Relaxed structures: HfZrCS

In HfZrCS, one S atom in 8 was replaced by Se, Br or Te. All runs used one cell of 32 atoms, in which the atoms and the lattice relaxed.

HfZrCS (P-3m1), relaxed in r2SCAN:
{"group": "P-3m1", "cell": {"a": 3.403, "c": 12.114}, "sites": [["C", "1a", 0, 0, 0], ["C", "1b", 0, 0, 0.5], ["Hf", "2d", "1/3", "2/3", 0.9013], ["S", "2d", "1/3", "2/3", 0.2459], ["Zr", "2d", "1/3", "2/3", 0.601]]}

HfZrCS (P-3m1), relaxed in PBEsol:
{"group": "P-3m1", "cell": {"a": 3.365, "c": 12.035}, "sites": [["C", "1a", 0, 0, 0], ["C", "1b", 0, 0, 0.5], ["Hf", "2d", "1/3", "2/3", 0.9002], ["S", "2d", "1/3", "2/3", 0.2465], ["Zr", "2d", "1/3", "2/3", 0.6019]]}

HfZrCS (P-3m1), relaxed in HSE06:
{"group": "P-3m1", "cell": {"a": 3.389, "c": 12.095}, "sites": [["C", "1a", 0, 0, 0], ["C", "1b", 0, 0, 0.5], ["Hf", "2d", "1/3", "2/3", 0.0992], ["S", "2d", "1/3", "2/3", 0.7531], ["Zr", "2d", "1/3", "2/3", 0.3993]]}

Se substituting for S in HfZrCS (P-3m1), 1 in 8, relaxed in r2SCAN:
{"group": "P3m1", "cell": {"a": 6.82, "c": 12.164}, "sites": [["C", "1b", "1/3", "2/3", 0.0026], ["C", "1b", "1/3", "2/3", 0.4974], ["C", "3d", 0.3334, 0.1667, 0.001], ["C", "3d", 0.3336, 0.1668, 0.499], ["Hf", "1a", 0, 0, 0.099], ["Hf", "1c", "2/3", "1/3", 0.9019], ["Hf", "3d", 0.1688, 0.3376, 0.9038], ["Hf", "3d", 0.5004, 0.0007, 0.0996], ["S", "1c", "2/3", "1/3", 0.2459], ["S", "3d", 0.0009, 0.5005, 0.7544], ["S", "3d", 0.1665, 0.3331, 0.2459], ["Se", "1a", 0, 0, 0.7534], ["Zr", "1a", 0, 0, 0.3987], ["Zr", "1c", "2/3", "1/3", 0.6003], ["Zr", "3d", 0.1686, 0.3371, 0.5985], ["Zr", "3d", 0.5003, 0.0006, 0.3981]]}

Se substituting for S in HfZrCS (P-3m1), 1 in 8, relaxed in PBEsol:
{"group": "P3m1", "cell": {"a": 6.745, "c": 12.087}, "sites": [["C", "1b", "1/3", "2/3", 0.0028], ["C", "1b", "1/3", "2/3", 0.4972], ["C", "3d", 0.3335, 0.1667, 0.001], ["C", "3d", 0.3336, 0.1668, 0.4991], ["Hf", "1a", 0, 0, 0.1001], ["Hf", "1c", "2/3", "1/3", 0.9009], ["Hf", "3d", 0.1688, 0.3377, 0.9028], ["Hf", "3d", 0.5004, 0.0008, 0.1007], ["S", "1c", "2/3", "1/3", 0.2465], ["S", "3d", 0.001, 0.5005, 0.7537], ["S", "3d", 0.1665, 0.3331, 0.2465], ["Se", "1a", 0, 0, 0.7529], ["Zr", "1a", 0, 0, 0.3978], ["Zr", "1c", "2/3", "1/3", 0.6013], ["Zr", "3d", 0.1687, 0.3373, 0.5993], ["Zr", "3d", 0.5004, 0.0007, 0.3971]]}

Se substituting for S in HfZrCS (P-3m1), 1 in 8, relaxed in HSE06:
{"group": "P3m1", "cell": {"a": 6.792, "c": 12.143}, "sites": [["C", "1b", "1/3", "2/3", 0.0026], ["C", "1b", "1/3", "2/3", 0.4974], ["C", "3d", 0.3335, 0.1667, 0.001], ["C", "3d", 0.3336, 0.1668, 0.4991], ["Hf", "1a", 0, 0, 0.0994], ["Hf", "1c", "2/3", "1/3", 0.9014], ["Hf", "3d", 0.1687, 0.3374, 0.9032], ["Hf", "3d", 0.5003, 0.0007, 0.1001], ["S", "1c", "2/3", "1/3", 0.247], ["S", "3d", 0.0009, 0.5005, 0.7532], ["S", "3d", 0.1665, 0.3331, 0.247], ["Se", "1a", 0, 0, 0.7524], ["Zr", "1a", 0, 0, 0.3991], ["Zr", "1c", "2/3", "1/3", 0.6], ["Zr", "3d", 0.1686, 0.3371, 0.5982], ["Zr", "3d", 0.5003, 0.0006, 0.3985]]}

Br substituting for S in HfZrCS (P-3m1), 1 in 8, relaxed in r2SCAN:
{"group": "P3m1", "cell": {"a": 6.821, "c": 12.202}, "sites": [["Br", "1a", 0, 0, 0.7534], ["C", "1b", "1/3", "2/3", 0.0049], ["C", "1b", "1/3", "2/3", 0.4952], ["C", "3d", 0.3334, 0.1667, 0.0013], ["C", "3d", 0.3338, 0.1669, 0.4985], ["Hf", "1a", 0, 0, 0.0986], ["Hf", "1c", "2/3", "1/3", 0.9027], ["Hf", "3d", 0.1718, 0.3435, 0.907], ["Hf", "3d", 0.5006, 0.0012, 0.1004], ["S", "1c", "2/3", "1/3", 0.2459], ["S", "3d", 0.0022, 0.5011, 0.7546], ["S", "3d", 0.1663, 0.3326, 0.2458], ["Zr", "1a", 0, 0, 0.3987], ["Zr", "1c", "2/3", "1/3", 0.5998], ["Zr", "3d", 0.1711, 0.3422, 0.5954], ["Zr", "3d", 0.5005, 0.0011, 0.3972]]}

Br substituting for S in HfZrCS (P-3m1), 1 in 8, relaxed in PBEsol:
{"group": "P3m1", "cell": {"a": 6.744, "c": 12.118}, "sites": [["Br", "1a", 0, 0, 0.7529], ["C", "1b", "1/3", "2/3", 0.0048], ["C", "1b", "1/3", "2/3", 0.4954], ["C", "3d", 0.3337, 0.1668, 0.0013], ["C", "3d", 0.3339, 0.167, 0.4985], ["Hf", "1a", 0, 0, 0.0999], ["Hf", "1c", "2/3", "1/3", 0.9014], ["Hf", "3d", 0.1713, 0.3425, 0.9056], ["Hf", "3d", 0.5007, 0.0014, 0.1014], ["S", "1c", "2/3", "1/3", 0.2465], ["S", "3d", 0.0023, 0.5012, 0.7539], ["S", "3d", 0.1663, 0.3326, 0.2464], ["Zr", "1a", 0, 0, 0.3977], ["Zr", "1c", "2/3", "1/3", 0.6009], ["Zr", "3d", 0.1707, 0.3414, 0.5967], ["Zr", "3d", 0.5006, 0.0011, 0.3964]]}

Br substituting for S in HfZrCS (P-3m1), 1 in 8, relaxed in HSE06:
{"group": "P3m1", "cell": {"a": 6.791, "c": 12.183}, "sites": [["Br", "1a", 0, 0, 0.7524], ["C", "1b", "1/3", "2/3", 0.0049], ["C", "1b", "1/3", "2/3", 0.4952], ["C", "3d", 0.3336, 0.1668, 0.0013], ["C", "3d", 0.3339, 0.1669, 0.4985], ["Hf", "1a", 0, 0, 0.0992], ["Hf", "1c", "2/3", "1/3", 0.9022], ["Hf", "3d", 0.1714, 0.3428, 0.9064], ["Hf", "3d", 0.5006, 0.0011, 0.1008], ["S", "1c", "2/3", "1/3", 0.247], ["S", "3d", 0.0023, 0.5011, 0.7535], ["S", "3d", 0.1663, 0.3325, 0.2469], ["Zr", "1a", 0, 0, 0.3991], ["Zr", "1c", "2/3", "1/3", 0.5994], ["Zr", "3d", 0.1709, 0.3419, 0.5952], ["Zr", "3d", 0.5005, 0.001, 0.3977]]}

Te substituting for S in HfZrCS (P-3m1), 1 in 8, relaxed in r2SCAN:
{"group": "P3m1", "cell": {"a": 6.848, "c": 12.256}, "sites": [["C", "1b", "1/3", "2/3", 0.0073], ["C", "1b", "1/3", "2/3", 0.4925], ["C", "3d", 0.3338, 0.1669, 0.003], ["C", "3d", 0.3341, 0.1671, 0.4971], ["Hf", "1a", 0, 0, 0.0996], ["Hf", "1c", "2/3", "1/3", 0.9031], ["Hf", "3d", 0.172, 0.344, 0.9079], ["Hf", "3d", 0.501, 0.002, 0.1011], ["S", "1c", "2/3", "1/3", 0.2459], ["S", "3d", 0.0023, 0.5011, 0.7549], ["S", "3d", 0.1663, 0.3326, 0.2459], ["Te", "1a", 0, 0, 0.7526], ["Zr", "1a", 0, 0, 0.3981], ["Zr", "1c", "2/3", "1/3", 0.5991], ["Zr", "3d", 0.1716, 0.3431, 0.5941], ["Zr", "3d", 0.5009, 0.0018, 0.3966]]}

Te substituting for S in HfZrCS (P-3m1), 1 in 8, relaxed in PBEsol:
{"group": "P3m1", "cell": {"a": 6.771, "c": 12.177}, "sites": [["C", "1b", "1/3", "2/3", 0.0077], ["C", "1b", "1/3", "2/3", 0.4922], ["C", "3d", 0.3339, 0.167, 0.0029], ["C", "3d", 0.3342, 0.1671, 0.4972], ["Hf", "1a", 0, 0, 0.1007], ["Hf", "1c", "2/3", "1/3", 0.902], ["Hf", "3d", 0.1721, 0.3442, 0.9071], ["Hf", "3d", 0.5011, 0.0022, 0.1023], ["S", "1c", "2/3", "1/3", 0.2465], ["S", "3d", 0.0025, 0.5013, 0.7542], ["S", "3d", 0.1663, 0.3325, 0.2465], ["Te", "1a", 0, 0, 0.7522], ["Zr", "1a", 0, 0, 0.3972], ["Zr", "1c", "2/3", "1/3", 0.6], ["Zr", "3d", 0.1718, 0.3436, 0.5948], ["Zr", "3d", 0.501, 0.002, 0.3955]]}

Te substituting for S in HfZrCS (P-3m1), 1 in 8, relaxed in HSE06:
{"group": "P3m1", "cell": {"a": 6.818, "c": 12.236}, "sites": [["C", "1b", "1/3", "2/3", 0.0072], ["C", "1b", "1/3", "2/3", 0.4926], ["C", "3d", 0.3339, 0.1669, 0.003], ["C", "3d", 0.3342, 0.1671, 0.4971], ["Hf", "1a", 0, 0, 0.1], ["Hf", "1c", "2/3", "1/3", 0.9026], ["Hf", "3d", 0.1718, 0.3436, 0.9074], ["Hf", "3d", 0.501, 0.0019, 0.1016], ["S", "1c", "2/3", "1/3", 0.247], ["S", "3d", 0.0024, 0.5012, 0.7537], ["S", "3d", 0.1663, 0.3326, 0.247], ["Te", "1a", 0, 0, 0.7517], ["Zr", "1a", 0, 0, 0.3985], ["Zr", "1c", "2/3", "1/3", 0.5988], ["Zr", "3d", 0.1715, 0.3431, 0.5938], ["Zr", "3d", 0.5009, 0.0018, 0.3969]]}
